Computed properties of GaBi5 (P-62m)

GaBi5 was modelled from InBi5 (P-62m; itself made from MgBi5 by substitution) by replacing In by Ga.

Structure relaxed by PBEsol in the program VASP. Relaxed separately: the machine-learned potential MACE-MPA-0.

Computing times, on virtual CPUs of a shared server
Method | k-points | One run
PBEsol (VASP) | 7×7×7 | 78 s on 1 CPU
r2SCAN (VASP) | 7×7×7 | 3.7 min on 1 CPU
MACE-MPA-0 | n/a | under 1 s on 1 CPU
One run is the wall time to compute the 6-atom cell from scratch, at fixed geometry with those k-points, plus any analysis of its bands, orbitals and charges, which differs between methods.

A machine-learned potential finds that this structure, once disturbed, distorts and gains at least 31 meV per atom. The density of states is a broadened average over interpolated bands, and can be 20% or more from the value at the Fermi level itself. In a related crystal, the density of states at E_F still moved on a denser k-mesh. The k-mesh alone can make changes of about 3% in the density of states, so its trend here is hardly resolved.

Method | Formation energy (eV/atom) | Volume per atom (Å³) | Density of states at E_F (states/eV per atom)
PBEsol | 0.100 | 28.66 | 0.59
MACE-MPA-0 | 0.108 | 30.22 | n/a

It has no band gap in PBEsol, and the states at the Fermi level are mainly Bi p.

At 0 K, MACE-MPA-0 finds a vibration that is very soft or unstable. In PBEsol it is unstable against its elements.

The crystal is hexagonal (P-62m). Its primitive cell in extended XYZ format, in Å:
6
Lattice="5.9837 0 0 -2.9918 5.182 0 0 0 5.5451" pbc="T T T"
Ga 0 0 2.773
Bi 2.992 1.727 2.773
Bi 1.857 0 0
Bi 2.063 3.574 0
Bi -0.928 1.608 0
Bi 0 3.455 2.773